Relaxed structures: NiBi2

Films of NiBi2 were cut with (001) or (110) faces. Each has the bulk's composition, and bare surfaces. The in-plane lattice was held at the bulk's, and all atoms relaxed.

The (001) surface of NiBi2 (Pa-3), 9.7 Å film, relaxed in r2SCAN:
18
Lattice="6.5382 0 0 0 6.5382 0 0 0 21.2526" pbc="T T F"
Bi 5.509 1.383 6.657
Bi 4.298 4.652 6.657
Bi 2.275 0.105 8.073
Ni 3.486 2.45 8.081
Bi 0.994 3.374 8.073
Ni 6.321 5.719 8.081
Bi 5.448 1.086 9.757
Bi 4.359 4.355 9.757
Ni 3.269 0 10.626
Ni 0 3.269 10.626
Bi 2.179 2.183 11.496
Bi 1.09 5.452 11.496
Ni 0.217 0.819 13.172
Bi 5.544 3.164 13.179
Ni 3.052 4.088 13.172
Bi 4.263 6.433 13.179
Bi 2.24 1.886 14.596
Bi 1.029 5.155 14.596

The (001) surface of NiBi2 (Pa-3), 9.7 Å film, relaxed in PBEsol:
18
Lattice="6.4765 0 0 0 6.4765 0 0 0 21.2526" pbc="T T F"
Bi 5.413 1.197 6.72
Bi 4.302 4.435 6.72
Bi 0.994 3.23 8.079
Bi 2.244 6.468 8.079
Ni 3.466 2.296 8.225
Ni 6.249 5.534 8.225
Bi 5.44 1.031 9.84
Bi 4.275 4.27 9.84
Ni 3.238 0 10.626
Ni 0 3.238 10.626
Bi 2.201 2.207 11.413
Bi 1.037 5.445 11.413
Ni 0.228 0.943 13.028
Ni 3.01 4.181 13.028
Bi 4.233 0.008 13.174
Bi 5.482 3.247 13.174
Bi 2.175 2.042 14.533
Bi 1.063 5.28 14.533
